Relaxed structures: Pb2ZrTiO6

Biaxial strain was applied to Pb2ZrTiO6 in the (001) plane. Positive strain is tensile. The atoms and the rest of the lattice relaxed, so that the only stress is the imposed one.

Pb2ZrTiO6 (P4mm), -0.5% biaxial strain in the (001) plane, relaxed in LDA (VASP):
{"group": "P4mm", "cell": {"a": 3.947, "c": 8.349}, "sites": [["O", "1b", 0.5, 0.5, 0.0249], ["O", "1b", 0.5, 0.5, 0.4974], ["O", "2c", 0, 0.5, 0.256], ["O", "2c", 0, 0.5, 0.7312], ["Pb", "1a", 0, 0, 0.0762], ["Pb", "1a", 0, 0, 0.5437], ["Ti", "1b", 0.5, 0.5, 0.2849], ["Zr", "1b", 0.5, 0.5, 0.7887]]}

Pb2ZrTiO6 (P4mm), +0.5% biaxial strain in the (001) plane, relaxed in LDA (VASP):
{"group": "P4mm", "cell": {"a": 3.987, "c": 8.237}, "sites": [["O", "1b", 0.5, 0.5, 0.0254], ["O", "1b", 0.5, 0.5, 0.4986], ["O", "2c", 0, 0.5, 0.2566], ["O", "2c", 0, 0.5, 0.7326], ["Pb", "1a", 0, 0, 0.0759], ["Pb", "1a", 0, 0, 0.5434], ["Ti", "1b", 0.5, 0.5, 0.2828], ["Zr", "1b", 0.5, 0.5, 0.7856]]}

Pb2ZrTiO6 (P4mm), +1% biaxial strain in the (001) plane, relaxed in LDA (VASP):
{"group": "P4mm", "cell": {"a": 4.006, "c": 8.189}, "sites": [["O", "1b", 0.5, 0.5, 0.0255], ["O", "1b", 0.5, 0.5, 0.499], ["O", "2c", 0, 0.5, 0.2568], ["O", "2c", 0, 0.5, 0.7333], ["Pb", "1a", 0, 0, 0.0759], ["Pb", "1a", 0, 0, 0.5435], ["Ti", "1b", 0.5, 0.5, 0.2818], ["Zr", "1b", 0.5, 0.5, 0.7841]]}

Pb2ZrTiO6 (P4mm), +1% biaxial strain in the (001) plane, other dimensions held, relaxed in LDA (VASP):
{"group": "P4mm", "cell": {"a": 4.006, "c": 8.29}, "sites": [["O", "1b", 0.5, 0.5, 0.0238], ["O", "1b", 0.5, 0.5, 0.497], ["O", "2c", 0, 0.5, 0.256], ["O", "2c", 0, 0.5, 0.7326], ["Pb", "1a", 0, 0, 0.0779], ["Pb", "1a", 0, 0, 0.5457], ["Ti", "1b", 0.5, 0.5, 0.2828], ["Zr", "1b", 0.5, 0.5, 0.7857]]}
